Relaxed structures: SrRuIrSi2

In SrRuIrSi2, one Ru atom in 5 was replaced by Mo, Ag or Pt. All runs used one cell of 25 atoms, in which the atoms and the lattice relaxed.

SrRuIrSi2 (I-4m2), relaxed in PBEsol:
{"group": "I-4m2", "cell": {"a": 4.158, "c": 10.16}, "sites": [["Ir", "2d", 0, 0.5, 0.75], ["Ru", "2c", 0, 0.5, 0.25], ["Si", "4e", 0, 0, 0.3632], ["Sr", "2a", 0, 0, 0]]}

SrRuIrSi2 (I-4m2), relaxed in r2SCAN+SOC:
{"group": "I-4m2", "cell": {"a": 4.179, "c": 10.347}, "sites": [["Ir", "2d", 0, 0.5, 0.75], ["Ru", "2c", 0, 0.5, 0.25], ["Si", "4e", 0, 0, 0.3593], ["Sr", "2a", 0, 0, 0]]}

SrRuIrSi2 (I-4m2), relaxed in HSE06:
{"group": "I-4m2", "cell": {"a": 4.176, "c": 10.276}, "sites": [["Ir", "2d", 0, 0.5, 0.75], ["Ru", "2c", 0, 0.5, 0.25], ["Si", "4e", 0, 0, 0.3577], ["Sr", "2a", 0, 0, 0]]}

Mo substituting for Ru in SrRuIrSi2 (I-4m2), 1 in 5, relaxed in r2SCAN:
{"group": "I-4", "cell": {"a": 9.408, "c": 10.298}, "sites": [["Ir", "2d", 0, 0.5, 0.75], ["Ir", "8g", 0.0991, 0.8003, 0.2509], ["Mo", "2c", 0, 0.5, 0.25], ["Ru", "8g", 0.1009, 0.7997, 0.7501], ["Si", "4e", 0, 0, 0.3578], ["Si", "8g", 0.1001, 0.2985, 0.8571], ["Si", "8g", 0.1016, 0.2967, 0.1366], ["Sr", "2a", 0, 0, 0], ["Sr", "8g", 0.0999, 0.2998, 0.5015]]}

Mo substituting for Ru in SrRuIrSi2 (I-4m2), 1 in 5, relaxed in PBEsol:
{"group": "I-4", "cell": {"a": 9.345, "c": 10.141}, "sites": [["Ir", "2d", 0, 0.5, 0.75], ["Ir", "8g", 0.0988, 0.7999, 0.2513], ["Mo", "2c", 0, 0.5, 0.25], ["Ru", "8g", 0.101, 0.7999, 0.7498], ["Si", "4e", 0, 0, 0.3626], ["Si", "8g", 0.1001, 0.2981, 0.8607], ["Si", "8g", 0.1015, 0.2964, 0.1322], ["Sr", "2a", 0, 0, 0], ["Sr", "8g", 0.0998, 0.3001, 0.5017]]}

Mo substituting for Ru in SrRuIrSi2 (I-4m2), 1 in 5, relaxed in r2SCAN+SOC:
{"group": "I-4", "cell": {"a": 9.397, "c": 10.308}, "sites": [["Ir", "2d", 0, 0.5, 0.75], ["Ir", "8g", 0.0991, 0.8002, 0.2509], ["Mo", "2c", 0, 0.5, 0.25], ["Ru", "8g", 0.1008, 0.7998, 0.7501], ["Si", "4e", 0, 0, 0.3582], ["Si", "8g", 0.1002, 0.2985, 0.8575], ["Si", "8g", 0.1016, 0.2966, 0.1361], ["Sr", "2a", 0, 0, 0], ["Sr", "8g", 0.0998, 0.2998, 0.5016]]}

Mo substituting for Ru in SrRuIrSi2 (I-4m2), 1 in 5, relaxed in HSE06:
{"group": "I-4", "cell": {"a": 9.397, "c": 10.228}, "sites": [["Ir", "2d", 0, 0.5, 0.75], ["Ir", "8g", 0.0991, 0.8005, 0.251], ["Mo", "2c", 0, 0.5, 0.25], ["Ru", "8g", 0.1012, 0.7997, 0.7502], ["Si", "4e", 0, 0, 0.3562], ["Si", "8g", 0.1001, 0.2983, 0.8556], ["Si", "8g", 0.1014, 0.2969, 0.1376], ["Sr", "2a", 0, 0, 0], ["Sr", "8g", 0.1, 0.2997, 0.5017]]}

Ag substituting for Ru in SrRuIrSi2 (I-4m2), 1 in 5, relaxed in r2SCAN:
{"group": "I-4", "cell": {"a": 9.313, "c": 10.47}, "sites": [["Ag", "2c", 0, 0.5, 0.25], ["Ir", "2d", 0, 0.5, 0.75], ["Ir", "8g", 0.0994, 0.7966, 0.2503], ["Ru", "8g", 0.0971, 0.8003, 0.7499], ["Si", "4e", 0, 0, 0.3612], ["Si", "8g", 0.1021, 0.3001, 0.8603], ["Si", "8g", 0.1059, 0.2868, 0.1317], ["Sr", "2a", 0, 0, 0], ["Sr", "8g", 0.0986, 0.3002, 0.4999]]}

Ag substituting for Ru in SrRuIrSi2 (I-4m2), 1 in 5, relaxed in PBEsol:
{"group": "I-4", "cell": {"a": 9.259, "c": 10.293}, "sites": [["Ag", "2c", 0, 0.5, 0.25], ["Ir", "2d", 0, 0.5, 0.75], ["Ir", "8g", 0.0993, 0.7966, 0.2504], ["Ru", "8g", 0.0972, 0.8004, 0.7498], ["Si", "4e", 0, 0, 0.3652], ["Si", "8g", 0.102, 0.2999, 0.8639], ["Si", "8g", 0.1056, 0.2875, 0.1282], ["Sr", "2a", 0, 0, 0], ["Sr", "8g", 0.0987, 0.3003, 0.5001]]}

Ag substituting for Ru in SrRuIrSi2 (I-4m2), 1 in 5, relaxed in r2SCAN+SOC:
{"group": "I-4", "cell": {"a": 9.311, "c": 10.462}, "sites": [["Ag", "2c", 0, 0.5, 0.25], ["Ir", "2d", 0, 0.5, 0.75], ["Ir", "8g", 0.0994, 0.7967, 0.2503], ["Ru", "8g", 0.0972, 0.8002, 0.7499], ["Si", "4e", 0, 0, 0.3614], ["Si", "8g", 0.102, 0.3001, 0.8606], ["Si", "8g", 0.1059, 0.2869, 0.1314], ["Sr", "2a", 0, 0, 0], ["Sr", "8g", 0.0986, 0.3001, 0.4998]]}

Ag substituting for Ru in SrRuIrSi2 (I-4m2), 1 in 5, relaxed in HSE06:
{"group": "I-4", "cell": {"a": 9.285, "c": 10.437}, "sites": [["Ag", "2c", 0, 0.5, 0.25], ["Ir", "2d", 0, 0.5, 0.75], ["Ir", "8g", 0.0994, 0.7961, 0.2503], ["Ru", "8g", 0.0966, 0.8004, 0.7497], ["Si", "4e", 0, 0, 0.3604], ["Si", "8g", 0.1024, 0.3002, 0.8592], ["Si", "8g", 0.1066, 0.2853, 0.1319], ["Sr", "2a", 0, 0, 0], ["Sr", "8g", 0.0986, 0.3001, 0.5002]]}

Pt substituting for Ru in SrRuIrSi2 (I-4m2), 1 in 5, relaxed in r2SCAN:
{"group": "I-4", "cell": {"a": 9.309, "c": 10.409}, "sites": [["Ir", "2d", 0, 0.5, 0.75], ["Ir", "8g", 0.0998, 0.7976, 0.2496], ["Pt", "2c", 0, 0.5, 0.25], ["Ru", "8g", 0.098, 0.8004, 0.7503], ["Si", "4e", 0, 0, 0.3603], ["Si", "8g", 0.1014, 0.3005, 0.8605], ["Si", "8g", 0.103, 0.2937, 0.1355], ["Sr", "2a", 0, 0, 0], ["Sr", "8g", 0.0991, 0.3, 0.4999]]}

Pt substituting for Ru in SrRuIrSi2 (I-4m2), 1 in 5, relaxed in PBEsol:
{"group": "I-4", "cell": {"a": 9.256, "c": 10.242}, "sites": [["Ir", "2d", 0, 0.5, 0.75], ["Ir", "8g", 0.0997, 0.7976, 0.2497], ["Pt", "2c", 0, 0.5, 0.25], ["Ru", "8g", 0.0981, 0.8004, 0.7503], ["Si", "4e", 0, 0, 0.3642], ["Si", "8g", 0.1014, 0.3004, 0.8642], ["Si", "8g", 0.1029, 0.2939, 0.1318], ["Sr", "2a", 0, 0, 0], ["Sr", "8g", 0.0992, 0.2999, 0.5001]]}

Pt substituting for Ru in SrRuIrSi2 (I-4m2), 1 in 5, relaxed in r2SCAN+SOC:
{"group": "I-4", "cell": {"a": 9.305, "c": 10.403}, "sites": [["Ir", "2d", 0, 0.5, 0.75], ["Ir", "8g", 0.0997, 0.7976, 0.2496], ["Pt", "2c", 0, 0.5, 0.25], ["Ru", "8g", 0.0981, 0.8004, 0.7504], ["Si", "4e", 0, 0, 0.3603], ["Si", "8g", 0.1014, 0.3005, 0.8608], ["Si", "8g", 0.1029, 0.2939, 0.1352], ["Sr", "2a", 0, 0, 0], ["Sr", "8g", 0.0991, 0.3, 0.4999]]}

Pt substituting for Ru in SrRuIrSi2 (I-4m2), 1 in 5, relaxed in HSE06:
{"group": "I-4", "cell": {"a": 9.286, "c": 10.369}, "sites": [["Ir", "2d", 0, 0.5, 0.75], ["Ir", "8g", 0.0996, 0.7971, 0.2496], ["Pt", "2c", 0, 0.5, 0.25], ["Ru", "8g", 0.0978, 0.8004, 0.7504], ["Si", "4e", 0, 0, 0.3587], ["Si", "8g", 0.1016, 0.3005, 0.8593], ["Si", "8g", 0.1034, 0.2929, 0.136], ["Sr", "2a", 0, 0, 0], ["Sr", "8g", 0.099, 0.2999, 0.5002]]}
